Relaxed structures: Ti2PtNiSi2

One point defect at a time was put into Ti2PtNiSi2: Ni-on-Si antisite (next to 1 Ni, 3 Pt and 5 Ti); Pt vacancy. The perfect cell has 24 atoms. Its lattice was held, and the atoms relaxed.

A neutral Ni-on-Si antisite (next to 1 Ni, 3 Pt and 5 Ti) in Ti2PtNiSi2 (Pmn21), 24-atom cell, relaxed in PBEsol (VASP):
24
Lattice="-3.7026 6.1969 0 -3.7026 -6.1969 0 3.7026 0 7.1764" pbc="T T T"
Pt -5.554 -2.426 0.448
Pt -1.851 -2.365 0.366
Si -5.554 -0.058 0.923
Si -1.851 -0.012 0.916
Ti -3.613 -4.456 1.31
Ti -3.793 1.741 1.31
Ti -3.689 -1.385 2.31
Ti -0.014 -1.385 2.31
Ni -1.851 -3.121 2.647
Si -1.851 2.961 2.702
Ni -1.851 0.594 3.14
Ni -1.851 -5.587 3.167
Pt -3.706 2.417 4.047
Pt 0.004 2.417 4.047
Si -3.688 0.039 4.489
Si -0.014 0.039 4.489
Ti -1.851 -1.767 4.792
Ti -1.851 4.509 4.844
Ti -1.851 1.339 5.927
Ti 1.851 1.336 5.913
Si -0.004 -3.004 6.28
Si 0.004 3.193 6.28
Ni -0.015 -0.606 6.729
Ni 0.015 5.591 6.729

A neutral Pt vacancy in Ti2PtNiSi2 (Pmn21), 24-atom cell, relaxed in PBEsol (VASP):
23
Lattice="-3.7026 6.1969 0 -3.7026 -6.1969 0 3.7026 0 7.1764" pbc="T T T"
Pt -5.554 -2.44 0.423
Si -1.851 -0.228 0.835
Si -5.554 -0.018 0.877
Ti -3.774 -4.56 1.307
Ti -3.631 1.636 1.307
Ti -3.708 -1.369 2.295
Ti 0.005 -1.369 2.295
Si -1.851 -3.156 2.459
Si -1.851 2.998 2.726
Ni -1.851 -5.565 3.136
Ni -1.851 0.629 3.136
Pt -3.759 2.45 4.048
Pt 0.057 2.45 4.048
Si -3.689 0.056 4.48
Si -0.013 0.056 4.48
Ti -1.851 -1.744 4.877
Ti -1.851 4.517 4.867
Ti -1.851 1.413 5.891
Ti 1.851 1.367 5.912
Si 0.186 -2.933 6.418
Si -0.186 3.264 6.418
Ni -0.019 -0.619 6.728
Ni 0.019 5.577 6.728
